Relaxed structures: Ag2SnSiTe4

A uniaxial stress strained Ag2SnSiTe4 along [010]. Positive strain is tensile. Indices refer to the conventional cell of the ordered crystal (P1). The atoms and the rest of the lattice relaxed, so that the only stress is the imposed one.

Ag2SnSiTe4 (P1), +1.5% uniaxial strain along [010], relaxed in PBEsol:
16
Lattice="-0.0526 -0.0725 -6.8661 7.1383 0.0264 0.0345 -0.5082 -9.8013 -0.1038" pbc="T T T"
Te 1.019 -6.912 -6.254
Te 4.681 -5.249 -6.107
Ag 5.752 -8.078 -6.01
Te 0.772 -2.158 -6.003
Te 4.362 -0.114 -5.769
Ag 5.286 -2.661 -5.305
Ag 1.118 -9.477 -5.202
Sn 2.179 -4.337 -4.829
Te 3.432 -6.998 -2.888
Te -0.193 -5.149 -2.905
Te 3.807 -2.83 -2.676
Te 0.396 -9.462 -2.526
Sn 4.424 -9.759 -1.854
Si 1.064 -7.166 -1.845
Si 4.601 -5.026 -1.712
Ag 1.308 -3.315 -1.477

Ag2SnSiTe4 (P1), +3% uniaxial strain along [010], relaxed in PBEsol:
16
Lattice="-0.0722 -0.076 -6.8767 7.2438 0.0735 0.0548 -0.5793 -9.6792 -0.1114" pbc="T T T"
Te 0.927 -6.798 -6.286
Te 4.657 -5.132 -6.106
Ag 5.763 -7.917 -5.987
Te 0.792 -2.126 -6.021
Te 4.429 -0.065 -5.711
Ag 5.415 -2.594 -5.346
Ag 1.084 -9.338 -5.217
Sn 2.144 -4.307 -4.807
Te 3.426 -6.927 -2.858
Te -0.267 -5.066 -2.924
Te 3.781 -2.77 -2.703
Te 0.354 -9.356 -2.545
Si 1.029 -7.066 -1.864
Si 4.612 -4.938 -1.712
Sn 5.076 0.029 -1.672
Ag 1.274 -3.25 -1.516

Ag2SnSiTe4 (P1), +4.5% uniaxial strain along [010], relaxed in PBEsol:
16
Lattice="-0.0327 -0.0857 -6.917 7.3446 0.1251 0.0143 -0.6521 -9.5234 -0.1163" pbc="T T T"
Te 0.881 -6.653 -6.371
Te 4.674 -5.005 -6.152
Te 0.925 -2.068 -6.101
Ag 5.831 -7.746 -6.025
Ag 5.649 -2.521 -5.713
Te 4.557 -0.036 -5.652
Ag 1.118 -9.14 -5.25
Sn 2.147 -4.263 -4.803
Te -0.347 -4.962 -2.947
Te 3.424 -6.848 -2.84
Te 3.732 -2.693 -2.717
Te 0.303 -9.216 -2.605
Si 0.995 -6.945 -1.905
Si 4.625 -4.836 -1.736
Ag 1.233 -3.171 -1.582
Sn 5.218 -0.005 -1.564

Ag2SnSiTe4 (P1), +4.5% uniaxial strain along [010], other dimensions held, relaxed in PBEsol:
16
Lattice="-0.0209 -0.073 -6.868 7.3493 -0.0024 0.0013 -0.4819 -9.896 -0.1014" pbc="T T T"
Te 1.037 -7.014 -6.229
Te 4.816 -5.253 -6.068
Ag 5.994 -8.211 -6.002
Te 0.96 -2.2 -6.006
Te 4.561 -0.147 -5.784
Ag 5.63 -2.659 -5.716
Ag 1.299 -9.587 -5.241
Sn 2.252 -4.429 -4.772
Te 3.496 -7.085 -2.81
Te -0.206 -5.182 -2.836
Te 3.907 -2.925 -2.666
Te 0.38 -9.48 -2.586
Sn 4.609 -9.869 -1.87
Si 1.082 -7.218 -1.829
Si 4.746 -5.1 -1.69
Ag 1.423 -3.387 -1.48
